Relaxed structures: Ga2AlAs3

One point defect at a time was put into Ga2AlAs3: Al vacancy; Ga vacancy (site 1 of 2). The perfect cell has 24 atoms. Its lattice was held, and the atoms relaxed.

A neutral Al vacancy in Ga2AlAs3 (P21), 24-atom cell, relaxed in r2SCAN (VASP):
23
Lattice="-4.0008 0 -6.5882 -4.0008 0 6.5882 -2.0004 10.3776 0" pbc="T T T"
As -6.019 9.23 -5.763
Ga -6.006 2.291 -3.37
Al -3.939 5.725 -3.281
Ga -6.004 9.226 -3.293
As -4.008 1.16 -2.469
As -5.996 4.603 -2.508
As -8 8.057 -2.471
As -4.006 8.058 -2.466
Al -5.987 4.573 -0.058
Ga -8.057 1.199 0.001
Ga -3.975 1.202 0.001
Ga -3.999 8.015 0.004
Ga -8.008 8.057 -0.008
As -6.017 2.288 0.843
As -2.016 2.457 0.771
As -4.001 5.7 0.821
As -7.932 5.758 0.838
As -5.988 9.233 0.836
Ga -6.009 2.362 3.329
Al -4.051 5.721 3.301
Ga -6.005 9.223 3.303
As -4.005 1.162 4.118
As -5.998 4.616 4.305

A neutral Al vacancy in Ga2AlAs3 (P21), 24-atom cell, relaxed in PBEsol (GPAW):
23
Lattice="-4.0153 0 -6.6028 -4.0153 0 6.6028 -2.0076 10.4096 0" pbc="T T T"
As -6.048 9.268 -5.785
Ga -6.024 2.333 -3.389
Al -3.97 5.732 -3.322
Ga -6.024 9.263 -3.306
As -4.026 1.175 -2.466
As -6.02 4.633 -2.462
As -8.027 8.07 -2.478
As -4.023 8.068 -2.472
Ga -8.103 1.225 0.011
Ga -3.969 1.201 0.02
Al -6.006 4.644 0.009
Ga -8.051 8.039 0.003
Ga -4.007 7.982 0.016
As -2.026 2.584 0.744
As -3.854 5.623 0.775
As -8.122 5.685 0.793
As -6.007 9.234 0.835
As -6.034 2.314 0.854
Ga -6.029 2.392 3.344
Al -4.05 5.731 3.27
Ga -6.028 9.25 3.312
As -4.013 1.174 4.128
As -6.019 4.662 4.342

A neutral Ga vacancy (site 1 of 2) in Ga2AlAs3 (P21), 24-atom cell, relaxed in r2SCAN (VASP):
23
Lattice="-4.0008 0 -6.5882 -4.0008 0 6.5882 -2.0004 10.3776 0" pbc="T T T"
As -6.001 9.179 -5.775
Ga -6.002 2.314 -3.303
Ga -5.947 9.199 -3.303
Al -4.008 5.826 -3.248
As -4.01 1.144 -2.471
As -6.007 4.625 -2.457
As -8 8.07 -2.495
As -3.999 8.109 -2.295
Ga -8.006 1.119 -0.005
Ga -3.997 1.084 0.007
Al -5.98 4.671 0.009
Al -2.045 4.667 0.007
Ga -7.991 8.058 -0.04
As -5.989 2.307 0.833
As -2.013 2.31 0.816
As -4.013 5.874 0.802
As -5.943 9.129 0.791
As -8.014 5.763 0.858
Al -4.007 5.749 3.24
Ga -6.004 2.301 3.299
Ga -6.048 9.197 3.275
As -3.992 1.144 4.113
As -6.009 4.621 4.128

A neutral Ga vacancy (site 1 of 2) in Ga2AlAs3 (P21), 24-atom cell, relaxed in PBEsol (GPAW):
23
Lattice="-4.0153 0 -6.6028 -4.0153 0 6.6028 -2.0076 10.4096 0" pbc="T T T"
As -6.106 9.153 -5.823
Ga -6.021 2.327 -3.314
Ga -5.964 9.209 -3.334
Al -4.023 5.862 -3.235
As -4.025 1.133 -2.479
As -6.034 4.649 -2.457
As -8.029 8.097 -2.486
As -4.015 8.147 -2.225
Ga -8.046 1.106 -0.002
Ga -4.009 1.051 0.015
Al -5.992 4.688 0.025
Al -2.065 4.705 0.016
Ga -8.013 8.103 -0.013
As -6.008 2.3 0.83
As -2.029 2.33 0.809
As -4.031 5.997 0.767
As -5.867 9.092 0.759
As -8.043 5.785 0.877
Al -4.019 5.783 3.229
Ga -6.028 2.309 3.309
Ga -6.075 9.209 3.26
As -4.007 1.138 4.115
As -6.024 4.646 4.137
